Relaxed structures: KBe4As3

In KBe4As3, every K atom was replaced by Na or Rb. Each began in the structure of KBe4As3, and the atoms and the lattice relaxed within its symmetry.

RbBe4As3 (P4/mmm), held on the lattice of KBe4As3, relaxed in r2SCAN (VASP):
{"group": "P4/mmm", "cell": {"a": 3.767, "c": 9.828}, "sites": [["As", "1b", 0, 0, 0.5], ["As", "2h", 0.5, 0.5, 0.2281], ["Be", "4i", 0, 0.5, 0.3521], ["Rb", "1a", 0, 0, 0]]}

RbBe4As3 (P4/mmm), held on the lattice of KBe4As3, relaxed in PBEsol (VASP):
{"group": "P4/mmm", "cell": {"a": 3.741, "c": 9.749}, "sites": [["As", "1b", 0, 0, 0.5], ["As", "2h", 0.5, 0.5, 0.2247], ["Be", "4i", 0, 0.5, 0.3516], ["Rb", "1a", 0, 0, 0]]}
